Relaxed structures: Bi2SiO5

In Bi2SiO5, every Bi atom was replaced by Sc, As or Sb. Each began in the structure of Bi2SiO5, and the atoms and the lattice relaxed within its symmetry.

Sc2SiO5 (Cmc21), relaxed in PBEsol:
{"group": "Cmc2_1", "cell": {"a": 14.095, "b": 4.987, "c": 5.178}, "sites": [["O", "4a", 0, 0.4581, 0.3993], ["O", "8b", 0.0945, 0.1131, 0.1112], ["O", "8b", 0.225, 0.4879, 0.7067], ["Sc", "8b", 0.1822, 0.1969, 0.4462], ["Si", "4a", 0, 0.295, 0.1146]]}

Sc2SiO5 (Cmc21), relaxed in r2SCAN:
{"group": "Cmc2_1", "cell": {"a": 14.13, "b": 4.999, "c": 5.191}, "sites": [["O", "4a", 0, 0.4611, 0.3963], ["O", "8b", 0.0937, 0.1158, 0.1111], ["O", "8b", 0.2251, 0.4869, 0.7082], ["Sc", "8b", 0.1817, 0.1974, 0.4465], ["Si", "4a", 0, 0.2965, 0.1139]]}

As2SiO5 (Cmc21), unstable to distortion according to a learned potential, relaxed in PBEsol (doubtful):
{"group": "Cmc2_1", "cell": {"a": 17.045, "b": 4.889, "c": 5.28}, "sites": [["As", "8b", 0.1508, 0.1468, 0.5082], ["O", "4a", 0, 0.4599, 0.7636], ["O", "8b", 0.0789, 0.129, 0.076], ["O", "8b", 0.2068, 0.0511, 0.7855], ["Si", "4a", 0, 0.3088, 0.0388]]}

As2SiO5 (Cmc21), unstable to distortion according to a learned potential, relaxed in r2SCAN:
{"group": "Cmc2_1", "cell": {"a": 17.438, "b": 4.852, "c": 5.311}, "sites": [["As", "8b", 0.1482, 0.1458, 0.522], ["O", "4a", 0, 0.477, 0.7728], ["O", "8b", 0.0769, 0.1269, 0.0578], ["O", "8b", 0.2027, 0.0293, 0.7864], ["Si", "4a", 0, 0.3088, 0.0369]]}

Sb2SiO5 (Cmc21), relaxed in HSE06 (doubtful: it relaxed to a cell whose proportions differ from the given one's by over 8%):
{"group": "Cmc2_1", "cell": {"a": 16.304, "b": 5.077, "c": 5.374}, "sites": [["O", "4a", 0, 0.4777, 0.7888], ["O", "8b", 0.0823, 0.1353, 0.0772], ["O", "8b", 0.2215, 0.061, 0.7847], ["Sb", "8b", 0.1588, 0.1881, 0.4884], ["Si", "4a", 0, 0.3121, 0.0527]]}
